Relaxed structures: MgH2O2

In MgH2O2, every H atom was replaced by Li or Au. Each began in the structure of MgH2O2, and the atoms and the lattice relaxed within its symmetry.

MgH2O2 (P-3m1), relaxed in PBE+D4 (VASP):
{"group": "P-3m1", "cell": {"a": 3.157, "c": 4.641}, "sites": [["H", "2d", "1/3", "2/3", 0.4334], ["Mg", "1a", 0, 0, 0], ["O", "2d", "1/3", "2/3", 0.2241]]}

MgH2O2 (P-3m1), relaxed in LDA (SIESTA):
{"group": "P-3m1", "cell": {"a": 3.107, "c": 4.378}, "sites": [["H", "2d", "1/3", "2/3", 0.4623], ["Mg", "1a", 0, 0, 0], ["O", "2d", "1/3", "2/3", 0.2368]]}

MgLi2O2 (P-3m1), relaxed in PBE+D4 (VASP):
{"group": "P-3m1", "cell": {"a": 3.095, "c": 5.154}, "sites": [["Li", "2d", "1/3", "2/3", 0.6317], ["Mg", "1a", 0, 0, 0], ["O", "2d", "1/3", "2/3", 0.2347]]}

MgLi2O2 (P-3m1), relaxed in LDA (SIESTA):
{"group": "P-3m1", "cell": {"a": 3.052, "c": 5.077}, "sites": [["Li", "2d", "1/3", "2/3", 0.6312], ["Mg", "1a", 0, 0, 0], ["O", "2d", "1/3", "2/3", 0.2358]]}
